Relaxed structures: Ga7AlSb8

One point defect at a time was put into Ga7AlSb8: Al-on-Sb antisite (site 3 of 8); Sb vacancy (site 5 of 8); Sb vacancy (site 7 of 8). The perfect cell has 48 atoms. Its lattice was held, and the atoms relaxed.

A neutral Al-on-Sb antisite (site 3 of 8) in Ga7AlSb8 (R3m), 48-atom cell, relaxed in r2SCAN:
48
Lattice="6.5151 -3.7615 0 6.5151 3.7615 0 -2.1717 1.2538 28.3196" pbc="T T T"
Ga -0.001 0 0.009
Ga 4.343 0.001 0.009
Ga 8.686 0 0.009
Sb 2.171 -1.254 0.884
Sb 6.515 -1.254 0.885
Sb 4.343 2.508 0.885
Ga 6.514 -1.264 3.551
Ga 2.161 -1.248 3.551
Ga 4.352 2.514 3.551
Sb 4.337 -2.504 4.436
Sb 6.515 1.248 4.436
Sb 2.177 1.257 4.436
Al 4.418 -2.551 7.131
Al 2.095 1.211 7.132
Al 6.513 1.342 7.132
Al -0.002 0.001 8.007
Sb 4.342 0 7.966
Sb 8.686 0.001 7.966
Ga 0.002 -0.001 10.507
Ga 4.344 0 10.629
Ga 8.687 0 10.629
Sb 6.515 -1.276 11.495
Sb 2.154 -1.244 11.496
Sb 4.363 2.519 11.495
Ga 2.174 -1.255 14.147
Ga 6.516 -1.252 14.146
Ga 4.342 2.506 14.146
Sb 4.348 -2.511 15.033
Sb 2.169 1.251 15.032
Sb 6.516 1.257 15.032
Ga 4.344 -2.508 17.69
Ga 2.172 1.254 17.689
Ga 6.515 1.254 17.689
Sb 0.001 -0.001 18.576
Sb 4.344 0 18.574
Sb 8.687 0 18.574
Ga 0 0 21.236
Ga 4.343 0 21.234
Ga 8.687 0 21.234
Sb 2.173 -1.255 22.119
Sb 6.515 -1.254 22.119
Sb 4.344 2.508 22.119
Ga 2.171 -1.253 24.782
Ga 6.515 -1.254 24.782
Ga 4.343 2.507 24.782
Sb 4.344 -2.508 25.663
Sb 2.172 1.254 25.663
Sb 6.515 1.254 25.663

A neutral Al-on-Sb antisite (site 3 of 8) in Ga7AlSb8 (R3m), 48-atom cell, relaxed in PBEsol:
48
Lattice="6.4946 -3.7496 0 6.4946 3.7496 0 -2.1649 1.2499 28.2015" pbc="T T T"
Ga -0.001 0.001 0.014
Ga 4.329 0.001 0.014
Ga 8.659 0 0.014
Sb 2.164 -1.249 0.886
Sb 6.494 -1.25 0.887
Sb 4.33 2.5 0.887
Ga 6.494 -1.261 3.544
Ga 2.153 -1.243 3.544
Ga 4.339 2.506 3.544
Sb 4.321 -2.495 4.423
Sb 6.494 1.242 4.424
Sb 2.171 1.254 4.424
Al 4.406 -2.544 7.111
Al 2.085 1.207 7.114
Al 6.492 1.341 7.114
Sb 4.327 0 7.924
Sb 8.658 0.002 7.924
Al -0.002 0.001 7.964
Ga 0.003 -0.002 10.458
Ga 4.33 0 10.577
Ga 8.66 0 10.577
Sb 6.495 -1.274 11.438
Sb 2.148 -1.24 11.44
Sb 4.351 2.511 11.438
Ga 2.169 -1.252 14.083
Ga 6.496 -1.247 14.081
Ga 4.328 2.498 14.081
Sb 4.336 -2.503 14.964
Sb 2.162 1.247 14.964
Sb 6.496 1.254 14.964
Ga 4.33 -2.5 17.613
Ga 6.495 1.25 17.612
Ga 2.165 1.25 17.612
Sb 0.001 -0.001 18.495
Sb 4.33 0 18.494
Sb 8.66 -0.001 18.494
Ga 0 0 21.147
Ga 4.33 0 21.146
Ga 8.659 0 21.146
Sb 2.166 -1.251 22.027
Sb 6.495 -1.25 22.027
Sb 4.33 2.5 22.027
Ga 2.164 -1.249 24.682
Ga 6.495 -1.249 24.681
Ga 4.329 2.499 24.681
Sb 4.33 -2.5 25.559
Sb 2.165 1.25 25.559
Sb 6.495 1.25 25.559

A neutral Sb vacancy (site 5 of 8) in Ga7AlSb8 (R3m), 48-atom cell, relaxed in r2SCAN:
47
Lattice="6.5151 -3.7615 0 6.5151 3.7615 0 -2.1717 1.2538 28.3196" pbc="T T T"
Sb 6.518 -1.251 0.873
Sb 4.342 2.508 0.872
Sb 8.686 2.503 0.873
Ga 6.517 -1.249 3.554
Ga 4.343 2.508 3.555
Ga 8.683 2.504 3.554
Sb 4.344 -2.507 4.461
Sb 2.171 1.252 4.461
Sb 6.513 1.255 4.481
Al 4.343 -2.507 7.167
Al 2.171 1.254 7.167
Al 6.513 1.255 7.199
Sb -0.001 0.013 8.095
Sb 4.331 -0.006 8.095
Sb 8.697 -0.006 8.093
Ga -0.001 0.003 10.79
Ga 4.34 0 10.79
Ga 8.687 0 10.791
Sb 6.513 -1.214 11.717
Sb 4.377 2.488 11.716
Sb 8.651 2.489 11.717
Ga 6.51 -0.996 14.433
Ga 4.572 2.376 14.432
Ga 8.461 2.383 14.433
Sb 2.171 1.259 15.074
Sb 10.854 1.252 15.074
Ga 6.515 1.254 16.902
Ga 4.345 -2.509 17.699
Ga 2.174 1.253 17.699
Sb 4.448 0.058 18.399
Sb 8.586 0.058 18.4
Sb 6.518 3.642 18.399
Ga 4.396 0.029 21.07
Ga 8.637 0.029 21.072
Ga 6.516 3.702 21.07
Sb 6.517 -1.289 22.003
Sb 2.203 -1.237 22.003
Sb 4.315 2.524 22.004
Ga 6.515 -1.267 24.677
Ga 2.184 -1.247 24.677
Ga 4.333 2.514 24.68
Sb 4.344 -2.507 25.611
Sb 2.172 1.253 25.611
Sb 6.517 1.253 25.576
Ga 4.343 -2.507 28.287
Ga 2.171 1.253 28.287
Ga 6.516 1.253 28.265

A neutral Sb vacancy (site 5 of 8) in Ga7AlSb8 (R3m), 48-atom cell, relaxed in PBEsol:
47
Lattice="6.4946 -3.7496 0 6.4946 3.7496 0 -2.1649 1.2499 28.2015" pbc="T T T"
Sb 6.499 -1.246 0.87
Sb 4.329 2.5 0.869
Sb 8.658 2.494 0.87
Ga 6.498 -1.244 3.547
Ga 4.331 2.499 3.547
Ga 8.656 2.494 3.547
Sb 4.332 -2.499 4.451
Sb 2.166 1.247 4.451
Sb 6.493 1.251 4.478
Al 4.331 -2.5 7.153
Al 2.166 1.248 7.153
Al 6.494 1.25 7.194
Sb 0.001 0.015 8.09
Sb 4.317 -0.008 8.09
Sb 8.674 -0.008 8.087
Ga 4.331 0.001 10.78
Ga 8.656 0.002 10.78
Ga 6.494 3.748 10.78
Sb 6.493 -1.212 11.713
Sb 4.362 2.481 11.711
Sb 8.626 2.482 11.713
Ga 6.486 -0.922 14.424
Ga 4.617 2.334 14.422
Ga 8.372 2.343 14.424
Sb 10.817 1.248 15.003
Sb 2.163 1.257 15.003
Ga 6.493 1.251 16.661
Ga 10.825 1.248 17.622
Ga 2.167 1.25 17.622
Sb 4.464 0.075 18.283
Sb 8.528 0.076 18.284
Sb 6.497 3.596 18.283
Ga 4.387 0.033 20.95
Ga 8.603 0.033 20.952
Ga 6.495 3.683 20.95
Sb 6.496 -1.291 21.886
Sb 2.201 -1.23 21.886
Sb 4.296 2.519 21.888
Ga 6.494 -1.266 24.556
Ga 2.179 -1.242 24.556
Ga 4.316 2.508 24.56
Sb 4.33 -2.499 25.495
Sb 2.164 1.249 25.495
Sb 6.497 1.248 25.452
Ga 6.496 1.249 28.138
Ga 4.33 -2.499 28.167
Ga 2.164 1.249 28.167

A neutral Sb vacancy (site 7 of 8) in Ga7AlSb8 (R3m), 48-atom cell, relaxed in r2SCAN:
47
Lattice="6.5151 -3.7615 0 6.5151 3.7615 0 -2.1717 1.2538 28.3196" pbc="T T T"
Sb 2.145 -1.239 0.755
Sb 6.548 -1.238 0.753
Sb 4.346 2.471 0.753
Ga 2.162 -1.248 3.43
Ga 6.528 -1.247 3.426
Ga 4.344 2.494 3.426
Sb 4.347 -2.51 4.328
Sb 2.173 1.254 4.363
Sb 6.516 1.253 4.363
Al 4.344 -2.508 7.04
Al 2.172 1.255 7.063
Al 6.514 1.253 7.063
Sb -0.002 0.001 7.978
Sb 4.342 -0.005 7.979
Sb 8.69 0.003 7.979
Ga 0 0 10.666
Ga 4.339 -0.003 10.666
Ga 8.688 0.005 10.666
Sb 2.169 -1.252 11.588
Sb 6.515 -1.253 11.568
Sb 4.342 2.507 11.568
Ga 6.514 -1.252 14.248
Ga 4.342 2.508 14.248
Ga 2.169 -1.252 14.283
Sb 4.354 -2.514 15.167
Sb 6.501 1.247 15.168
Sb 2.17 1.269 15.168
Ga 4.343 -2.507 17.858
Ga 2.169 1.259 17.858
Ga 6.509 1.253 17.858
Sb 0.032 -0.019 18.782
Sb 4.306 -0.018 18.785
Sb 8.684 0.042 18.785
Ga 0.228 -0.132 21.5
Ga 4.112 -0.125 21.504
Ga 8.68 0.263 21.504
Sb 6.509 -1.255 22.145
Sb 4.342 2.513 22.145
Ga 2.175 -1.256 23.976
Ga 6.518 -1.256 24.771
Ga 4.346 2.506 24.771
Sb 4.247 -2.452 25.474
Sb 2.178 1.131 25.47
Sb 6.624 1.31 25.47
Ga 4.294 -2.479 28.146
Ga 2.173 1.194 28.142
Ga 6.568 1.283 28.142

A neutral Sb vacancy (site 7 of 8) in Ga7AlSb8 (R3m), 48-atom cell, relaxed in PBEsol:
47
Lattice="6.4946 -3.7496 0 6.4946 3.7496 0 -2.1649 1.2499 28.2015" pbc="T T T"
Sb 2.131 -1.23 0.727
Sb 6.532 -1.23 0.724
Sb 4.331 2.458 0.724
Ga 2.152 -1.242 3.398
Ga 6.509 -1.242 3.394
Ga 4.33 2.483 3.394
Sb 4.333 -2.502 4.289
Sb 6.495 1.249 4.334
Sb 2.166 1.25 4.334
Al 4.332 -2.501 7.001
Al 6.494 1.249 7.03
Al 2.166 1.251 7.03
Sb -0.001 0.001 7.949
Sb 4.329 -0.007 7.95
Sb 8.665 0.004 7.95
Ga 0.001 0 10.633
Ga 4.326 -0.005 10.633
Ga 8.662 0.006 10.633
Sb 6.497 -1.249 11.532
Sb 4.33 2.498 11.532
Sb 2.163 -1.249 11.56
Ga 6.495 -1.249 14.207
Ga 4.329 2.499 14.207
Ga 2.163 -1.249 14.252
Sb 4.345 -2.509 15.13
Sb 6.479 1.241 15.131
Sb 2.165 1.268 15.131
Ga 4.328 -2.499 17.816
Ga 2.163 1.252 17.816
Ga 6.491 1.25 17.816
Sb 0.034 -0.019 18.749
Sb 4.293 -0.018 18.751
Sb 8.657 0.041 18.751
Ga 0.29 -0.167 21.463
Ga 4.04 -0.157 21.465
Ga 8.65 0.329 21.465
Sb 6.487 -1.252 22.04
Sb 4.328 2.508 22.04
Ga 2.169 -1.252 23.705
Ga 6.496 -1.251 24.661
Ga 4.332 2.499 24.661
Sb 4.2 -2.425 25.326
Sb 2.168 1.096 25.323
Sb 6.63 1.324 25.323
Ga 4.272 -2.466 27.996
Ga 2.165 1.183 27.992
Ga 6.553 1.283 27.992
